Relaxed structures: CsHgAs3O6

Biaxial strain was applied to CsHgAs3O6 in the (0001) plane. Positive strain is tensile. The atoms and the rest of the lattice relaxed, so that the only stress is the imposed one.

CsHgAs3O6 (R3), -1% biaxial strain in the (0001) plane, relaxed in r2SCAN (VASP):
{"group": "R3", "cell": {"a": 9.704, "c": 7.992}, "sites": [["As", "9b", 0.1211, 0.3716, 0.8199], ["Cs", "3a", 0, 0, 0.5435], ["Hg", "3a", 0, 0, 0.0392], ["O", "9b", 0.0073, 0.3719, 0.9992], ["O", "9b", 0.0664, 0.8512, 0.8435]]}

CsHgAs3O6 (R3), -1% biaxial strain in the (0001) plane, relaxed in PBEsol (VASP):
{"group": "R3", "cell": {"a": 9.664, "c": 8.016}, "sites": [["As", "9b", 0.122, 0.3737, 0.8196], ["Cs", "3a", 0, 0, 0.5466], ["Hg", "3a", 0, 0, 0.031], ["O", "9b", 0.0124, 0.3777, 0.0031], ["O", "9b", 0.0649, 0.8499, 0.8416]]}

CsHgAs3O6 (R3), +1% biaxial strain in the (0001) plane, relaxed in r2SCAN (VASP):
{"group": "R3", "cell": {"a": 9.9, "c": 7.936}, "sites": [["As", "9b", 0.1205, 0.3724, 0.8203], ["Cs", "3a", 0, 0, 0.5433], ["Hg", "3a", 0, 0, 0.0315], ["O", "9b", 0.0123, 0.3732, 0.0036], ["O", "9b", 0.0724, 0.8565, 0.8413]]}

CsHgAs3O6 (R3), +1% biaxial strain in the (0001) plane, relaxed in PBEsol (VASP):
{"group": "R3", "cell": {"a": 9.859, "c": 7.949}, "sites": [["As", "9b", 0.1216, 0.3745, 0.8199], ["Cs", "3a", 0, 0, 0.5454], ["Hg", "3a", 0, 0, 0.0246], ["O", "9b", 0.0189, 0.3792, 0.0084], ["O", "9b", 0.0711, 0.8559, 0.8385]]}

CsHgAs3O6 (R3), +2% biaxial strain in the (0001) plane, relaxed in r2SCAN (VASP):
{"group": "R3", "cell": {"a": 9.998, "c": 7.906}, "sites": [["As", "9b", 0.1203, 0.3728, 0.8207], ["Cs", "3a", 0, 0, 0.5423], ["Hg", "3a", 0, 0, 0.0272], ["O", "9b", 0.0158, 0.3742, 0.0068], ["O", "9b", 0.0755, 0.8596, 0.8395]]}

CsHgAs3O6 (R3), +2% biaxial strain in the (0001) plane, relaxed in PBEsol (VASP):
{"group": "R3", "cell": {"a": 9.957, "c": 7.908}, "sites": [["As", "9b", 0.1215, 0.3751, 0.8203], ["Cs", "3a", 0, 0, 0.5433], ["Hg", "3a", 0, 0, 0.0204], ["O", "9b", 0.0232, 0.3094, 0.3461], ["O", "9b", 0.0743, 0.8593, 0.8358]]}

CsHgAs3O6 (R3), +2% biaxial strain in the (0001) plane, other dimensions held, relaxed in r2SCAN (VASP):
{"group": "R3", "cell": {"a": 9.998, "c": 7.964}, "sites": [["As", "9b", 0.1196, 0.3723, 0.821], ["Cs", "3a", 0, 0, 0.5438], ["Hg", "3a", 0, 0, 0.0269], ["O", "9b", 0.0137, 0.373, 0.0051], ["O", "9b", 0.0756, 0.86, 0.8405]]}

CsHgAs3O6 (R3), +2% biaxial strain in the (0001) plane, other dimensions held, relaxed in PBEsol (VASP):
{"group": "R3", "cell": {"a": 9.957, "c": 7.981}, "sites": [["As", "9b", 0.1206, 0.3745, 0.8205], ["Cs", "3a", 0, 0, 0.5458], ["Hg", "3a", 0, 0, 0.02], ["O", "9b", 0.0213, 0.3793, 0.0105], ["O", "9b", 0.0745, 0.8597, 0.8372]]}
